Orthorhombic LuGaO3 from first principles

This crystal was derived from LaInO3 (Imma) by replacing In by Ga, then replacing La by Lu.

How was it computed?
VASP relaxed the cell in r2SCAN, with PBE PAW potentials (O, Ga_d, Lu), a 520 eV cutoff, Gaussian smearing of 0.02 eV. A copy was also relaxed with the hybrid HSE06 (VASP) and PBEsol (VASP).

Computing times, on virtual CPUs of a shared Intel Xeon server
Method | k-points | One run
r2SCAN (VASP) | 7×7×7 | 3.7 min on 6 CPUs
PBEsol (VASP) | 7×7×7 | 5.1 min on 1 CPU
LAK (VASP) | 7×7×7 | 5.6 min on 2 CPUs
HSE03 (VASP) | 4×4×4 | 33 min on 16 CPUs
HSE06 (VASP) | 3×3×3 | 8.9 min on 16 CPUs
One run is the wall time to compute the 10-atom cell from scratch, at fixed geometry with those k-points, plus any analysis of its bands, orbitals and charges, which differs between methods. Semilocal runs correct the energies, forces and stresses of HSE06 (VASP) for a coarse k-mesh, and a single run's time leaves them out.

A machine-learned potential finds that this structure, once disturbed, distorts and gains at least 7 meV per atom. The HSE06 k-mesh is coarse, which can put its gap about 0.05 eV off.

Where are the atoms?
The crystal is orthorhombic (Imma). Its primitive cell in fractional coordinates:
a, b, c = 5.39, 5.39, 5.39 Å; α, β, γ = 120.85°, 88.29°, 121.13°
O 0.6322 0.8822 0.75
O 0.3678 0.1178 0.25
O 0.8177 0.5 0.8177
O 0.1823 0.5 0.1823
O 0.1823 0 0.6823
O 0.8177 0 0.3177
Ga 0.5 0 0.5
Ga 0 0 0
Lu 0.2222 0.4722 0.75
Lu 0.7778 0.5278 0.25

What is known of its stability?
At 0 K, PBEsol finds it unstable, with imaginary vibration at the zone centre (down to 106i cm⁻¹).

What does the calculation predict?
Property | Method and value
Band gap (eV) | r2SCAN gives 4.32, HSE06 gives 5.31, PBEsol gives 3.49
Formation energy (eV/atom) | r2SCAN gives −2.926, HSE06 gives −2.769, PBEsol gives −2.724
Volume per atom (Å³) | r2SCAN gives 10.90, HSE06 gives 10.92, PBEsol gives 10.86
Bulk modulus (GPa) | r2SCAN gives 172, PBEsol gives 184
Harmonic-mean electron mass (m_e) | r2SCAN gives 0.389, HSE06 gives 0.371, PBEsol gives 0.369
Long-wavelength refractive index | PBEsol gives 2.14

In r2SCAN the gap is nearly direct; the valence edge is mainly O p; the conduction edge is mainly Ga s and O s.